Cubic Ni2In from first principles

The starting structure is a calculated one from the Alexandria database (agm002167195).

Structure relaxed by r2SCAN in our DFT code. Relaxed separately: the hybrid HSE06 (our DFT code).

Computing times, on virtual CPUs of a shared AMD EPYC server
Method | k-points | One run
r2SCAN (our DFT code) | 10×10×10 | 30 s on 1 CPU
r2SCAN+rVV10 (our DFT code) | 10×10×10 | 17 s on 1 CPU
HSE12s (our DFT code) | 10×10×10 | 58 s on 12 CPUs
HSE06 (our DFT code) | 10×10×10 | 44 s on 12 CPUs
RPA@r2SCAN (VASP) | n/a | not given
PBEsol+DMFT (w2dynamics) | 16×16×16 | not given
One run is the wall time to compute the 6-atom cell from scratch, at fixed geometry with those k-points, plus any analysis of its bands, orbitals and charges, which differs between methods. The RPA's time for a cell covers about twenty starts of its program, on the primitive cell and several k-meshes, which count as one run. DMFT's k-points and times are for primitive cells, which can have fewer atoms, and one run covers its bands and all the iterations of its loop.

The properties listed below are for a state with no moment on Ni. The plasma energy is the unscreened one, from the bands' slopes on the Fermi surface, which was sampled on a fine grid of its own, and not on the k-mesh. It is not the plasmon's energy, which is shifted by transitions between bands. Among metals that have been measured, Drude fits to optical data mostly come within 10% of such values for simple and noble metals. They are up to about 40% lower for transition metals and their compounds, and lower still for strongly correlated ones. The resistivity is only the part that phonons cause in a perfect, ordered crystal, by the Boltzmann equation with harmonic phonons and no thermal expansion. In tests, half of 74 compounds measured 1.1 to 2 times r2SCAN's value, or 1.2 to 2.1 times PBEsol's, in part from their defects. A quarter measured more, carbides often several times as much, and a few about a third less than was computed. With a mean free path under about 3 nm a real metal's resistivity begins to saturate. That is left out, and may be why PBEsol puts titanium's and vanadium's about 25% high. Vanadium's is 60% high in r2SCAN, which makes its coupling too strong. HSE06 tends to make a metal's bands too wide and its moments too large, so a GGA is often nearer to measurement.

Property | r2SCAN | HSE06
Formation energy (eV/atom) | −0.011 | 0.035
Volume per atom (Å³) | 13.56 | 13.62
Resistivity from phonons at 300 K (mean over directions), in μΩ cm | 31.1 | n/a
Drude plasma energy (mean over directions), in eV | 4.33 | n/a

It has no band gap in r2SCAN, and the states at the Fermi level are mainly Ni d. It has none in HSE12s or HSE06 either. With denser meshes of phonons and over the Fermi surface, r2SCAN gives a resistivity from phonons at 300 K (mean over directions) of 28.3 μΩ cm. Dynamical mean-field theory (PBEsol+DMFT in w2dynamics; U = 8.5 eV and J = 0.93 eV on Ni d) describes the paramagnet at 600 K. Such results depend on U and J. The paramagnet is a Fermi liquid. It has a mass enhancement of 1.7 and no large unscreened d moment.

At 0 K, r2SCAN finds no imaginary vibration in a supercell of 162 atoms. The RPA's numerical error is about 5 meV per atom in a crystal with a clear gap and 15 in one without, or at times three times that, so it doesn't resolve smaller differences. Its formation energies count from magnetic elements whose own energies can be 0.1 to 0.2 eV per atom off. In RPA@r2SCAN (VASP), at the r2SCAN geometry, this crystal's formation energy from the elements is −0.045 eV/atom.

Cubic, Fd-3m (No. 227, origin choice 1), with a = 6.879 Å
Ni 16c (0.125, 0.125, 0.125)
In 8b (0, 0, 1/2)